Relaxed structures: Y

In pure Y, one Y atom in 36 was replaced by Sc, Zr or Ta. All runs used one cell of 36 atoms, in which the atoms and the lattice relaxed.

Y (P63/mmc), relaxed in r2SCAN+rVV10+SOC:
{"group": "P6_3/mmc", "cell": {"a": 3.668, "c": 5.665}, "sites": [["Y", "2c", "1/3", "2/3", 0.25]]}

Sc substituting for Y in Y (P63/mmc), 1 in 36, relaxed in r2SCAN:
{"group": "P-6m2", "cell": {"a": 11.024, "c": 11.348}, "sites": [["Sc", "1a", 0, 0, 0], ["Y", "1b", 0, 0, 0.5], ["Y", "1c", "1/3", "2/3", 0], ["Y", "1d", "1/3", "2/3", 0.5], ["Y", "1e", "2/3", "1/3", 0], ["Y", "1f", "2/3", "1/3", 0.5], ["Y", "6l", 0.3315, 0.0012, 0], ["Y", "6m", 0.0006, 0.3333, 0.5], ["Y", "6n", 0.1098, 0.2197, 0.2464], ["Y", "6n", 0.1112, 0.5556, 0.2492], ["Y", "6n", 0.4445, 0.2222, 0.2509]]}

Sc substituting for Y in Y (P63/mmc), 1 in 36, relaxed in PBEsol:
{"group": "P-6m2", "cell": {"a": 10.784, "c": 11.123}, "sites": [["Sc", "1a", 0, 0, 0], ["Y", "1b", 0, 0, 0.5], ["Y", "1c", "1/3", "2/3", 0], ["Y", "1d", "1/3", "2/3", 0.5], ["Y", "1e", "2/3", "1/3", 0], ["Y", "1f", "2/3", "1/3", 0.5], ["Y", "6l", 0.3316, 0.0009, 0], ["Y", "6m", 0.0006, 0.3333, 0.5], ["Y", "6n", 0.1099, 0.2197, 0.2468], ["Y", "6n", 0.1112, 0.5556, 0.2494], ["Y", "6n", 0.4444, 0.2222, 0.2505]]}

Sc substituting for Y in Y (P63/mmc), 1 in 36, relaxed in r2SCAN+rVV10+SOC:
{"group": "P-6m2", "cell": {"a": 10.975, "c": 11.305}, "sites": [["Sc", "1a", 0, 0, 0], ["Y", "1b", 0, 0, 0.5], ["Y", "1c", "1/3", "2/3", 0], ["Y", "1d", "1/3", "2/3", 0.5], ["Y", "1e", "2/3", "1/3", 0], ["Y", "1f", "2/3", "1/3", 0.5], ["Y", "6l", 0.3316, 0.0012, 0], ["Y", "6m", 0.0007, 0.3333, 0.5], ["Y", "6n", 0.1099, 0.2197, 0.2464], ["Y", "6n", 0.1111, 0.5556, 0.2492], ["Y", "6n", 0.4445, 0.2222, 0.2509]]}

Sc substituting for Y in Y (P63/mmc), 1 in 36, relaxed in HSE06:
{"group": "P-6m2", "cell": {"a": 11.053, "c": 11.383}, "sites": [["Sc", "1a", 0, 0, 0], ["Y", "1b", 0, 0, 0.5], ["Y", "1c", "1/3", "2/3", 0], ["Y", "1d", "1/3", "2/3", 0.5], ["Y", "1e", "2/3", "1/3", 0], ["Y", "1f", "2/3", "1/3", 0.5], ["Y", "6l", 0.3315, 0.0012, 0], ["Y", "6m", 0.0005, 0.3332, 0.5], ["Y", "6n", 0.1099, 0.2197, 0.246], ["Y", "6n", 0.1112, 0.5556, 0.2492], ["Y", "6n", 0.4443, 0.2221, 0.2512]]}

Zr substituting for Y in Y (P63/mmc), 1 in 36, relaxed in r2SCAN:
{"group": "P-6m2", "cell": {"a": 11.009, "c": 11.349}, "sites": [["Y", "1b", 0, 0, 0.5], ["Y", "1c", "1/3", "2/3", 0], ["Y", "1d", "1/3", "2/3", 0.5], ["Y", "1e", "2/3", "1/3", 0], ["Y", "1f", "2/3", "1/3", 0.5], ["Y", "6l", 0.3281, 0.0005, 0], ["Y", "6m", 0.0009, 0.333, 0.5], ["Y", "6n", 0.1088, 0.2175, 0.2434], ["Y", "6n", 0.1109, 0.5554, 0.249], ["Y", "6n", 0.4452, 0.2226, 0.2513], ["Zr", "1a", 0, 0, 0]]}

Zr substituting for Y in Y (P63/mmc), 1 in 36, relaxed in r2SCAN+rVV10+SOC:
{"group": "P-6m2", "cell": {"a": 10.962, "c": 11.299}, "sites": [["Y", "1b", 0, 0, 0.5], ["Y", "1c", "1/3", "2/3", 0], ["Y", "1d", "1/3", "2/3", 0.5], ["Y", "1e", "2/3", "1/3", 0], ["Y", "1f", "2/3", "1/3", 0.5], ["Y", "6l", 0.3283, 0.0006, 0], ["Y", "6m", 0.0009, 0.333, 0.5], ["Y", "6n", 0.1088, 0.2177, 0.2435], ["Y", "6n", 0.1109, 0.5554, 0.249], ["Y", "6n", 0.4451, 0.2225, 0.2513], ["Zr", "1a", 0, 0, 0]]}

Zr substituting for Y in Y (P63/mmc), 1 in 36, relaxed in HSE06:
{"group": "P-6m2", "cell": {"a": 11.039, "c": 11.378}, "sites": [["Y", "1b", 0, 0, 0.5], ["Y", "1c", "1/3", "2/3", 0], ["Y", "1d", "1/3", "2/3", 0.5], ["Y", "1e", "2/3", "1/3", 0], ["Y", "1f", "2/3", "1/3", 0.5], ["Y", "6l", 0.3277, 0.0005, 0], ["Y", "6m", 0.0005, 0.3328, 0.5], ["Y", "6n", 0.1089, 0.2177, 0.2425], ["Y", "6n", 0.111, 0.5555, 0.2495], ["Y", "6n", 0.4447, 0.2224, 0.2514], ["Zr", "1a", 0, 0, 0]]}

Ta substituting for Y in Y (P63/mmc), 1 in 36, relaxed in r2SCAN:
{"group": "P-6m2", "cell": {"a": 10.958, "c": 11.338}, "sites": [["Ta", "1a", 0, 0, 0], ["Y", "1b", 0, 0, 0.5], ["Y", "1c", "1/3", "2/3", 0], ["Y", "1d", "1/3", "2/3", 0.5], ["Y", "1e", "2/3", "1/3", 0], ["Y", "1f", "2/3", "1/3", 0.5], ["Y", "6l", 0.3229, 0.0014, 0], ["Y", "6m", 0.0015, 0.3332, 0.5], ["Y", "6n", 0.1067, 0.2134, 0.239], ["Y", "6n", 0.1106, 0.5553, 0.2473], ["Y", "6n", 0.4457, 0.2229, 0.2523]]}

Ta substituting for Y in Y (P63/mmc), 1 in 36, relaxed in PBEsol:
{"group": "P-6m2", "cell": {"a": 10.717, "c": 11.114}, "sites": [["Ta", "1a", 0, 0, 0], ["Y", "1b", 0, 0, 0.5], ["Y", "1c", "1/3", "2/3", 0], ["Y", "1d", "1/3", "2/3", 0.5], ["Y", "1e", "2/3", "1/3", 0], ["Y", "1f", "2/3", "1/3", 0.5], ["Y", "6l", 0.3224, 0.0008, 0], ["Y", "6m", 0.0015, 0.3332, 0.5], ["Y", "6n", 0.1064, 0.2129, 0.2406], ["Y", "6n", 0.1105, 0.5552, 0.2477], ["Y", "6n", 0.4463, 0.2231, 0.2516]]}

Ta substituting for Y in Y (P63/mmc), 1 in 36, relaxed in r2SCAN+rVV10+SOC:
{"group": "P-6m2", "cell": {"a": 10.911, "c": 11.285}, "sites": [["Ta", "1a", 0, 0, 0], ["Y", "1b", 0, 0, 0.5], ["Y", "1c", "1/3", "2/3", 0], ["Y", "1d", "1/3", "2/3", 0.5], ["Y", "1e", "2/3", "1/3", 0], ["Y", "1f", "2/3", "1/3", 0.5], ["Y", "6l", 0.3232, 0.0014, 0], ["Y", "6m", 0.0016, 0.3333, 0.5], ["Y", "6n", 0.1067, 0.2135, 0.2392], ["Y", "6n", 0.1106, 0.5553, 0.2473], ["Y", "6n", 0.4457, 0.2228, 0.2524]]}

Ta substituting for Y in Y (P63/mmc), 1 in 36, relaxed in HSE06:
{"group": "P-6m2", "cell": {"a": 10.992, "c": 11.371}, "sites": [["Ta", "1a", 0, 0, 0], ["Y", "1b", 0, 0, 0.5], ["Y", "1c", "1/3", "2/3", 0], ["Y", "1d", "1/3", "2/3", 0.5], ["Y", "1e", "2/3", "1/3", 0], ["Y", "1f", "2/3", "1/3", 0.5], ["Y", "6l", 0.3222, 0.0013, 0], ["Y", "6m", 0.0009, 0.3331, 0.5], ["Y", "6n", 0.107, 0.2141, 0.2384], ["Y", "6n", 0.1108, 0.5554, 0.2476], ["Y", "6n", 0.4451, 0.2226, 0.2523]]}
